Relaxed structures: Ti4CoPd

One point defect at a time was put into Ti4CoPd: Ti vacancy (14-fold site); Ti vacancy (13-fold site); Co vacancy. The perfect cell has 24 atoms. Its lattice was held, and the atoms relaxed.

Ti4CoPd (P4/mmm), spin-polarized, relaxed in r2SCAN:
{"group": "P4/mmm", "cell": {"a": 3.036, "c": 9.876}, "sites": [["Co", "1a", 0, 0, 0], ["Pd", "1d", 0.5, 0.5, 0.5], ["Ti", "2g", 0, 0, 0.3292], ["Ti", "2h", 0.5, 0.5, 0.1496]]}

Ti4CoPd (P4/mmm), spin-polarized, relaxed in r2SCAN+rVV10:
{"group": "P4/mmm", "cell": {"a": 3.027, "c": 9.84}, "sites": [["Co", "1a", 0, 0, 0], ["Pd", "1d", 0.5, 0.5, 0.5], ["Ti", "2g", 0, 0, 0.3293], ["Ti", "2h", 0.5, 0.5, 0.1497]]}

A neutral Ti vacancy (14-fold site) in Ti4CoPd (P4/mmm), 24-atom cell, spin-polarized, relaxed in r2SCAN:
{"group": "I4mm", "cell": {"a": 6.071, "c": 19.752}, "sites": [["Co", "2a", 0, 0, 0.5028], ["Co", "2a", 0, 0, 0.9985], ["Co", "4b", 0, 0.5, 0.0022], ["Pd", "8c", 0.243, 0.243, 0.2486], ["Ti", "2a", 0, 0, 0.3352], ["Ti", "2a", 0, 0, 0.6651], ["Ti", "2a", 0, 0, 0.8306], ["Ti", "4b", 0, 0.5, 0.1668], ["Ti", "4b", 0, 0.5, 0.334], ["Ti", "8c", 0.2488, 0.2488, 0.9249], ["Ti", "8c", 0.2494, 0.2494, 0.576]]}

A neutral Ti vacancy (14-fold site) in Ti4CoPd (P4/mmm), 24-atom cell, spin-polarized, relaxed in PBEsol:
{"group": "I4mm", "cell": {"a": 5.984, "c": 19.657}, "sites": [["Co", "2a", 0, 0, 0.5034], ["Co", "2a", 0, 0, 0.9977], ["Co", "4b", 0, 0.5, 0.0041], ["Pd", "8c", 0.2415, 0.2415, 0.2472], ["Ti", "2a", 0, 0, 0.3361], ["Ti", "2a", 0, 0, 0.6635], ["Ti", "2a", 0, 0, 0.8306], ["Ti", "4b", 0, 0.5, 0.1659], ["Ti", "4b", 0, 0.5, 0.3347], ["Ti", "8c", 0.2488, 0.2488, 0.0759], ["Ti", "8c", 0.2488, 0.2488, 0.9258]]}

A neutral Ti vacancy (14-fold site) in Ti4CoPd (P4/mmm), 24-atom cell, spin-polarized, relaxed in r2SCAN+rVV10:
{"group": "I4mm", "cell": {"a": 6.054, "c": 19.681}, "sites": [["Co", "2a", 0, 0, 0.5028], ["Co", "2a", 0, 0, 0.9985], ["Co", "4b", 0, 0.5, 0.0022], ["Pd", "8c", 0.2426, 0.2426, 0.2484], ["Ti", "2a", 0, 0, 0.3351], ["Ti", "2a", 0, 0, 0.6652], ["Ti", "2a", 0, 0, 0.8305], ["Ti", "4b", 0, 0.5, 0.1669], ["Ti", "4b", 0, 0.5, 0.3339], ["Ti", "8c", 0.2489, 0.2489, 0.9249], ["Ti", "8c", 0.2499, 0.2499, 0.5762]]}

A neutral Ti vacancy (13-fold site) in Ti4CoPd (P4/mmm), 24-atom cell, spin-polarized, relaxed in r2SCAN:
{"group": "I4mm", "cell": {"a": 6.071, "c": 19.752}, "sites": [["Co", "8c", 0.2441, 0.2441, 0.7509], ["Pd", "2a", 0, 0, 0.5048], ["Pd", "2a", 0, 0, 0.9896], ["Pd", "4b", 0, 0.5, 0.0011], ["Ti", "2a", 0, 0, 0.1866], ["Ti", "2a", 0, 0, 0.6758], ["Ti", "2a", 0, 0, 0.8274], ["Ti", "4b", 0, 0.5, 0.1756], ["Ti", "4b", 0, 0.5, 0.3198], ["Ti", "8c", 0.2444, 0.2444, 0.0862], ["Ti", "8c", 0.2456, 0.2456, 0.4125]]}

A neutral Ti vacancy (13-fold site) in Ti4CoPd (P4/mmm), 24-atom cell, spin-polarized, relaxed in PBEsol:
{"group": "I4mm", "cell": {"a": 5.984, "c": 19.657}, "sites": [["Co", "8c", 0.2421, 0.2421, 0.7512], ["Pd", "2a", 0, 0, 0.5049], ["Pd", "2a", 0, 0, 0.9894], ["Pd", "4b", 0, 0.5, 0.4986], ["Ti", "2a", 0, 0, 0.1894], ["Ti", "2a", 0, 0, 0.6757], ["Ti", "2a", 0, 0, 0.827], ["Ti", "4b", 0, 0.5, 0.1765], ["Ti", "4b", 0, 0.5, 0.3208], ["Ti", "8c", 0.2428, 0.2428, 0.0869], ["Ti", "8c", 0.2444, 0.2444, 0.4113]]}

A neutral Ti vacancy (13-fold site) in Ti4CoPd (P4/mmm), 24-atom cell, spin-polarized, relaxed in r2SCAN+rVV10:
{"group": "I4mm", "cell": {"a": 6.054, "c": 19.681}, "sites": [["Co", "8c", 0.2441, 0.2441, 0.751], ["Pd", "2a", 0, 0, 0.5048], ["Pd", "2a", 0, 0, 0.9897], ["Pd", "4b", 0, 0.5, 0.0008], ["Ti", "2a", 0, 0, 0.1868], ["Ti", "2a", 0, 0, 0.6758], ["Ti", "2a", 0, 0, 0.8274], ["Ti", "4b", 0, 0.5, 0.1756], ["Ti", "4b", 0, 0.5, 0.32], ["Ti", "8c", 0.2443, 0.2443, 0.0862], ["Ti", "8c", 0.2453, 0.2453, 0.4124]]}

A neutral Co vacancy in Ti4CoPd (P4/mmm), 24-atom cell, spin-polarized, relaxed in r2SCAN:
{"group": "I4/mmm", "cell": {"a": 6.071, "c": 19.752}, "sites": [["Co", "2b", 0, 0, 0.5], ["Co", "4c", 0, 0.5, 0], ["Pd", "8f", 0.25, 0.25, 0.25], ["Ti", "4e", 0, 0, 0.168], ["Ti", "4e", 0, 0, 0.3379], ["Ti", "8g", 0, 0.5, 0.1632], ["Ti", "16m", 0.2462, 0.2462, 0.0731]]}

A neutral Co vacancy in Ti4CoPd (P4/mmm), 24-atom cell, spin-polarized, relaxed in PBEsol:
{"group": "I4/mmm", "cell": {"a": 5.984, "c": 19.657}, "sites": [["Co", "2b", 0, 0, 0.5], ["Co", "4c", 0, 0.5, 0], ["Pd", "8f", 0.25, 0.25, 0.25], ["Ti", "4e", 0, 0, 0.1671], ["Ti", "4e", 0, 0, 0.339], ["Ti", "8g", 0, 0.5, 0.1627], ["Ti", "16m", 0.246, 0.246, 0.0725]]}

A neutral Co vacancy in Ti4CoPd (P4/mmm), 24-atom cell, spin-polarized, relaxed in r2SCAN+rVV10:
{"group": "I4/mmm", "cell": {"a": 6.054, "c": 19.681}, "sites": [["Co", "2b", 0, 0, 0.5], ["Co", "4c", 0, 0.5, 0], ["Pd", "8f", 0.25, 0.25, 0.25], ["Ti", "4e", 0, 0, 0.1681], ["Ti", "4e", 0, 0, 0.3379], ["Ti", "8g", 0, 0.5, 0.1632], ["Ti", "16m", 0.2459, 0.2459, 0.0731]]}
